Relaxed structures: Cd4Hg3Se3Te4

One point defect at a time was put into Cd4Hg3Se3Te4: Se vacancy (site 2 of 3); Cd vacancy (site 3 of 4); Te vacancy (site 3 of 4). The perfect cell has 42 atoms. Its lattice was held, and the atoms relaxed.

A neutral Se vacancy (site 2 of 3) in Cd4Hg3Se3Te4 (Cm), 42-atom cell, relaxed in r2SCAN:
41
Lattice="-6.7782 3.9134 0 0 7.8267 0 0 2.6089 -25.7828" pbc="T T T"
Cd -6.776 6.567 -25.653
Cd -4.521 10.48 -25.653
Cd -2.259 6.59 -25.648
Te -2.259 3.973 -24.594
Te -4.524 7.879 -24.563
Te -6.773 11.792 -24.563
Cd -2.259 3.995 -21.781
Cd -4.564 7.941 -21.737
Cd -6.733 11.855 -21.737
Se -2.259 9.213 -20.958
Se -4.487 5.331 -20.91
Se -0.032 5.331 -20.91
Cd -2.259 9.91 -18.439
Cd -4.876 5.096 -18.312
Cd -6.421 9.009 -18.312
Se -6.774 6.61 -17.306
Se -4.523 10.523 -17.306
Hg -2.259 6.08 -16.675
Hg -6.742 6.424 -14.16
Hg -4.555 10.337 -14.16
Te -4.225 7.564 -13.993
Te -0.293 7.564 -13.993
Te -2.259 4.08 -13.94
Cd -4.469 7.722 -11.156
Cd -0.05 7.722 -11.156
Cd -2.259 3.889 -11.107
Se -4.562 5.126 -10.33
Se -6.735 9.039 -10.33
Se -2.259 9.093 -10.326
Hg -4.551 5.172 -7.664
Hg -6.746 9.086 -7.664
Hg -2.259 9.107 -7.661
Te -0.006 2.576 -6.565
Te -2.259 6.479 -6.63
Te -4.513 10.403 -6.565
Hg 0 2.613 -3.753
Hg -2.259 6.522 -3.834
Hg -4.519 10.44 -3.753
Te -2.259 3.935 -2.679
Te -4.506 7.824 -2.684
Te -0.013 7.824 -2.684

A neutral Se vacancy (site 2 of 3) in Cd4Hg3Se3Te4 (Cm), 42-atom cell, relaxed in PBEsol:
41
Lattice="-6.7181 3.8787 0 0 7.7574 0 0 2.5858 -25.5365" pbc="T T T"
Cd -6.714 6.528 -25.393
Cd -2.239 6.558 -25.383
Cd -4.483 10.407 -25.393
Te -2.239 3.962 -24.355
Te -4.487 7.832 -24.309
Te -6.71 11.71 -24.309
Cd -2.239 4.011 -21.557
Cd -4.533 7.905 -21.492
Cd -6.664 11.784 -21.492
Se -2.239 9.173 -20.769
Se -4.441 5.324 -20.676
Se -0.038 5.324 -20.676
Cd -2.239 9.869 -18.275
Cd -4.72 5.143 -18.069
Cd -6.477 9.021 -18.069
Se -6.709 6.583 -17.119
Se -4.487 10.461 -17.119
Hg -2.239 5.992 -16.372
Hg -6.681 6.302 -14.159
Hg -4.515 10.18 -14.159
Te -4.16 7.415 -13.912
Te -0.319 7.415 -13.912
Te -2.239 3.996 -13.825
Cd -4.434 7.618 -11.083
Cd -0.045 7.618 -11.083
Cd -2.239 3.813 -11.01
Se -4.523 5.047 -10.255
Se -6.673 8.926 -10.255
Se -2.239 8.971 -10.254
Hg -4.511 5.113 -7.6
Hg -6.686 8.992 -7.6
Hg -2.239 9.006 -7.6
Te -2.239 6.405 -6.569
Te -0.009 2.54 -6.509
Te -4.47 10.297 -6.509
Hg -2.239 6.468 -3.783
Hg -0.002 2.594 -3.711
Hg -4.477 10.351 -3.711
Te -4.467 7.759 -2.655
Te -0.012 7.759 -2.655
Te -2.239 3.904 -2.646

A neutral Cd vacancy (site 3 of 4) in Cd4Hg3Se3Te4 (Cm), 42-atom cell, relaxed in r2SCAN:
41
Lattice="-6.7782 3.9134 0 0 7.8267 0 0 2.6089 -25.7828" pbc="T T T"
Cd 0 2.609 -25.561
Cd -2.26 6.523 -25.561
Cd -4.519 10.437 -25.561
Te -2.262 3.915 -24.552
Te -4.519 7.825 -24.554
Te -6.776 11.742 -24.552
Cd -2.334 3.956 -21.61
Cd -4.519 7.743 -21.612
Cd -6.704 11.783 -21.61
Se 0 5.218 -21.024
Se -2.259 9.132 -21.024
Se -4.519 5.219 -20.813
Cd -6.776 9.126 -18.301
Cd -2.261 9.126 -18.301
Se -0.001 2.605 -17.71
Se -2.258 6.518 -17.71
Se -4.519 10.435 -17.71
Hg -0.041 2.638 -15.155
Hg -2.218 6.551 -15.155
Hg -4.519 10.394 -15.155
Te -2.288 3.933 -13.946
Te -4.519 7.797 -13.946
Te -6.75 11.76 -13.946
Cd -2.259 3.912 -11.114
Cd -4.519 7.826 -11.114
Cd 0 7.826 -11.114
Se -4.519 5.217 -10.306
Se 0 5.217 -10.311
Se -2.26 9.131 -10.311
Hg -4.519 5.214 -7.642
Hg -6.776 9.131 -7.645
Hg -2.262 9.131 -7.645
Te 0 2.608 -6.56
Te -2.259 6.521 -6.56
Te -4.519 10.434 -6.552
Hg -0.001 2.609 -3.733
Hg -2.259 6.522 -3.733
Hg -4.519 10.434 -3.72
Te -2.257 3.915 -2.655
Te -4.519 7.823 -2.656
Te -0.002 7.828 -2.655

A neutral Cd vacancy (site 3 of 4) in Cd4Hg3Se3Te4 (Cm), 42-atom cell, relaxed in PBEsol (doubtful: it relaxed to a cell whose proportions differ from the given one's by over 8%):
41
Lattice="-6.7181 3.8787 0 0 7.7574 0 0 2.5858 -25.5365" pbc="T T T"
Cd -0.003 2.588 -25.313
Cd -2.237 6.467 -25.313
Cd -4.479 10.342 -25.314
Te -2.245 3.883 -24.305
Te -4.479 7.753 -24.307
Te -6.713 11.641 -24.305
Cd -2.325 3.93 -21.401
Cd -4.479 7.661 -21.403
Cd -6.632 11.687 -21.401
Se 0 5.173 -20.83
Se -2.239 9.052 -20.83
Se -4.479 5.175 -20.539
Cd -6.716 9.045 -18.125
Cd -2.242 9.045 -18.125
Se -6.704 6.451 -17.56
Se -2.254 6.451 -17.56
Se -4.479 10.36 -17.559
Hg -0.042 2.613 -15.013
Hg -2.198 6.492 -15.013
Hg -4.479 10.298 -15.012
Te -2.268 3.897 -13.829
Te -4.479 7.726 -13.83
Te -6.689 11.655 -13.829
Cd -2.239 3.877 -11.021
Cd -4.479 7.757 -11.021
Cd 0 7.756 -11.021
Se -4.479 5.171 -10.216
Se 0 5.171 -10.22
Se -2.24 9.049 -10.22
Hg -4.479 5.167 -7.573
Hg -6.715 9.051 -7.574
Hg -2.242 9.051 -7.574
Te 0 2.585 -6.494
Te -2.239 6.464 -6.494
Te -4.479 10.342 -6.483
Hg 0 2.585 -3.693
Hg -2.239 6.464 -3.693
Hg -4.479 10.342 -3.677
Te -2.236 3.881 -2.62
Te -4.479 7.753 -2.62
Te -0.003 7.759 -2.62

A neutral Te vacancy (site 3 of 4) in Cd4Hg3Se3Te4 (Cm), 42-atom cell, relaxed in r2SCAN:
41
Lattice="-6.7782 3.9134 0 0 7.8267 0 0 2.6089 -25.7828" pbc="T T T"
Cd -6.777 6.538 -25.658
Cd -2.259 6.536 -25.651
Cd -4.52 10.452 -25.658
Te -2.259 3.919 -24.615
Te -4.517 7.842 -24.615
Te -0.001 7.842 -24.615
Cd -2.259 3.835 -21.743
Cd -4.5 7.783 -21.745
Cd -0.019 7.783 -21.745
Se -4.515 5.164 -21.016
Se -0.004 5.164 -21.016
Se -2.259 9.067 -20.909
Cd -4.408 5.2 -18.342
Cd -0.111 5.2 -18.342
Cd -2.259 8.858 -18.189
Se -6.776 6.445 -17.639
Se -4.521 10.359 -17.639
Se -2.259 6.352 -17.282
Hg -6.157 6.35 -15.075
Hg -5.14 10.263 -15.075
Te -4.181 7.888 -13.991
Te -0.338 7.888 -13.991
Hg -2.259 4.818 -13.905
Cd -4.586 8.046 -11.217
Cd -6.711 11.959 -11.217
Cd -2.259 4.145 -11.007
Se -2.259 9.356 -10.452
Se -4.513 5.437 -10.359
Se -0.006 5.437 -10.359
Hg -2.259 9.313 -7.765
Hg -4.518 5.367 -7.636
Hg 0 5.367 -7.636
Te -2.259 6.707 -6.651
Te -0.014 2.748 -6.627
Te -4.505 10.575 -6.627
Hg -0.01 2.696 -3.778
Hg -2.259 6.625 -3.81
Hg -4.508 10.523 -3.778
Te -2.259 4.014 -2.726
Te -4.521 7.908 -2.729
Te -6.776 11.821 -2.729

A neutral Te vacancy (site 3 of 4) in Cd4Hg3Se3Te4 (Cm), 42-atom cell, relaxed in PBEsol (doubtful: it relaxed to a cell whose proportions differ from the given one's by over 8%):
41
Lattice="-6.7181 3.8787 0 0 7.7574 0 0 2.5858 -25.5365" pbc="T T T"
Cd -6.716 6.481 -25.406
Cd -2.239 6.48 -25.398
Cd -4.481 10.36 -25.406
Te -2.239 3.884 -24.37
Te -4.478 7.774 -24.369
Te 0 7.774 -24.369
Cd -2.239 3.793 -21.52
Cd -4.461 7.71 -21.52
Cd -0.017 7.71 -21.52
Se -4.472 5.113 -20.8
Se -0.007 5.113 -20.8
Se -2.239 8.976 -20.691
Cd -4.36 5.145 -18.147
Cd -0.119 5.145 -18.147
Cd -2.239 8.759 -17.995
Se 0 2.494 -17.479
Se -4.479 10.251 -17.479
Se -2.239 6.28 -17.042
Hg -6.094 6.264 -14.94
Hg -5.103 10.142 -14.94
Te -4.111 7.788 -13.872
Te -0.368 7.788 -13.872
Hg -2.239 4.998 -13.77
Cd -4.536 7.963 -11.116
Cd -6.661 11.841 -11.116
Cd -2.239 4.114 -11.011
Se -2.239 9.278 -10.368
Se -4.477 5.377 -10.269
Se -0.002 5.377 -10.269
Hg -2.239 9.246 -7.711
Hg -4.472 5.318 -7.589
Hg -0.007 5.318 -7.589
Te -0.009 2.724 -6.561
Te -2.239 6.657 -6.589
Te -4.47 10.481 -6.561
Hg -2.239 6.571 -3.781
Hg -0.01 2.678 -3.748
Hg -4.469 10.436 -3.748
Te -2.239 3.983 -2.693
Te -4.48 7.842 -2.696
Te -6.717 11.721 -2.696
